Gd2Ru3Si5 (Ibam)

The starting structure is that of Er2Ru3Si5 (Ibam), with Er replaced by Gd.

Method
VASP relaxed the atoms and the lattice in PBE+U, with PBE PAW potentials (Si, Ru_pv, Gd), a 520 eV cutoff, Gaussian smearing of 0.1 eV, U = 6 eV on Gd f and 5×5×5 k-points along the computed cell's own vectors. The spins are collinear and spin–orbit coupling is left out, so no moment has an orbital part. An atom's moment is the part within a sphere round it, so the atoms' moments needn't add up to the cell's. In a test, a search of spin orders like the one below ended with antiparallel spins for three in four known antiferromagnets, and with parallel ones for seven in eight ferromagnets.

Computing times, on virtual CPUs of a shared Intel Xeon server
Method | k-points | Work | Runs | Total CPU time
PBE+U (VASP) | 5×5×5 | 1 cell of 20 atoms, relaxed | 6 | 14 h
A total includes any relaxation, mostly from another method's geometry, and further runs for band edges, spin states, other properties or references, whose cells and meshes can differ.

The PBE+U formation energy is against the pure elements, each relaxed by the same method, and has no fitted corrections. In a test on known compounds, such values lay typically 0.05 eV per atom from measured enthalpies, and over 0.18 in one case of ten. It doesn't show whether the crystal is stable against other compounds.

Results
Net spin moment of the 20-atom cell: PBE+U gives 0.00 μB
Formation energy: PBE+U gives −0.807 eV/atom
Volume: PBE+U gives 16.64 Å³ per atom

In PBE+U the state given has antiparallel spins that cancel, and no gap or one of under 0.1 eV. Its spins started with sizes of 7 μB on Gd. The crystal was first relaxed from a start with parallel spins, and two other patterns of signs were then tried at that geometry. The lower lay 4 meV per atom of Gd below the first state, so it was relaxed in its turn and is the one given. The first had parallel spins, with a net moment of 28.14 μB for this cell. So small a difference leaves the true order open. The relaxation kept the symmetry of the atoms and their starting spins. Any distortions of under 0.02 Å were then averaged out.

Structure
The crystal is orthorhombic (Ibam). Its 20-atom cell in JSON:
{"lattice_angstrom": [[-4.8461, 6.0802, 2.823], [4.8461, -6.0802, 2.823], [4.8461, 6.0802, -2.823]], "species": ["Si", "Si", "Si", "Si", "Si", "Si", "Si", "Si", "Si", "Si", "Ru", "Ru", "Ru", "Ru", "Ru", "Ru", "Gd", "Gd", "Gd", "Gd"], "fractional": [[0.75, 0.75, 0.0], [0.25, 0.25, 0.0], [0.0416, 0.75, 0.2916], [0.4584, 0.75, 0.7084], [0.9584, 0.25, 0.7084], [0.5416, 0.25, 0.2916], [0.0961, 0.3323, 0.4284], [0.5961, 0.1677, 0.7637], [0.4039, 0.8323, 0.2363], [0.9039, 0.6677, 0.5716], [0.6456, 0.4072, 0.0528], [0.25, 0.75, 0.5], [0.1456, 0.0928, 0.2384], [0.8544, 0.9072, 0.7616], [0.3544, 0.5928, 0.9472], [0.75, 0.25, 0.5], [0.3653, 0.2674, 0.6327], [0.6347, 0.7326, 0.3673], [0.1347, 0.7674, 0.9021], [0.8653, 0.2326, 0.0979]]}

Spin moments in μB, in the same order of atoms:
PBE+U: 0.00 0.00 0.00 0.00 0.00 0.00 0.00 0.00 0.00 0.00 0.04 0.00 −0.04 −0.04 0.04 0.00 6.90 6.90 −6.90 −6.90